Relaxed structures: Ca2SnO4

A uniaxial stress strained Ca2SnO4 along [001]. Positive strain is tensile. The atoms and the rest of the lattice relaxed, so that the only stress is the imposed one.

Ca2SnO4 (Pbam), -0.5% uniaxial strain along [001], relaxed in PBE:
{"group": "Pbam", "cell": {"a": 5.795, "b": 9.849, "c": 3.286}, "sites": [["Ca", "4h", 0.0704, 0.3185, 0.5], ["O", "4g", 0.1356, 0.8069, 0], ["O", "4h", 0.2299, 0.0477, 0.5], ["Sn", "2a", 0, 0, 0]]}

Ca2SnO4 (Pbam), -1% uniaxial strain along [001], relaxed in PBE:
{"group": "Pbam", "cell": {"a": 5.796, "b": 9.872, "c": 3.27}, "sites": [["Ca", "4h", 0.0701, 0.3186, 0.5], ["O", "4g", 0.1353, 0.807, 0], ["O", "4h", 0.2303, 0.0474, 0.5], ["Sn", "2a", 0, 0, 0]]}

Ca2SnO4 (Pbam), -1.5% uniaxial strain along [001], relaxed in PBE:
{"group": "Pbam", "cell": {"a": 5.798, "b": 9.895, "c": 3.253}, "sites": [["Ca", "4h", 0.0698, 0.3187, 0.5], ["O", "4g", 0.1349, 0.8072, 0], ["O", "4h", 0.2308, 0.0472, 0.5], ["Sn", "2a", 0, 0, 0]]}

Ca2SnO4 (Pbam), -1.5% uniaxial strain along [001], other dimensions held, relaxed in PBE:
{"group": "Pbam", "cell": {"a": 5.793, "b": 9.826, "c": 3.253}, "sites": [["Ca", "4h", 0.0704, 0.3187, 0.5], ["O", "4g", 0.1351, 0.8064, 0], ["O", "4h", 0.2307, 0.0475, 0.5], ["Sn", "2a", 0, 0, 0]]}
